Relaxed structures: GeY2S4

A uniaxial stress strained GeY2S4 along [001]. Positive strain is tensile. Indices refer to the conventional cell of the ordered crystal (I-4m2). The atoms and the rest of the lattice relaxed, so that the only stress is the imposed one.

GeY2S4 (I-4m2), +0.75% uniaxial strain along [001], relaxed in PBE (VASP):
{"group": "I-4m2", "cell": {"a": 5.497, "c": 11.079}, "sites": [["Ge", "2a", 0, 0, 0], ["S", "4e", 0, 0, 0.2543], ["S", "4f", 0, 0.5, 0.505], ["Y", "2b", 0, 0, 0.5], ["Y", "2d", 0, 0.5, 0.75]]}

GeY2S4 (I-4m2), +1.5% uniaxial strain along [001], relaxed in PBE (VASP):
{"group": "I-4m2", "cell": {"a": 5.493, "c": 11.162}, "sites": [["Ge", "2a", 0, 0, 0], ["S", "4e", 0, 0, 0.2552], ["S", "4f", 0, 0.5, 0.5062], ["Y", "2b", 0, 0, 0.5], ["Y", "2d", 0, 0.5, 0.75]]}

GeY2S4 (I-4m2), +2.25% uniaxial strain along [001], relaxed in PBE (VASP):
{"group": "I-4m2", "cell": {"a": 5.488, "c": 11.244}, "sites": [["Ge", "2a", 0, 0, 0], ["S", "4e", 0, 0, 0.2561], ["S", "4f", 0, 0.5, 0.5073], ["Y", "2b", 0, 0, 0.5], ["Y", "2d", 0, 0.5, 0.75]]}

GeY2S4 (I-4m2), +2.25% uniaxial strain along [001], other dimensions held, relaxed in PBE (VASP):
{"group": "I-4m2", "cell": {"a": 5.502, "c": 11.244}, "sites": [["Ge", "2a", 0, 0, 0], ["S", "4e", 0, 0, 0.2561], ["S", "4f", 0, 0.5, 0.5074], ["Y", "2b", 0, 0, 0.5], ["Y", "2d", 0, 0.5, 0.75]]}
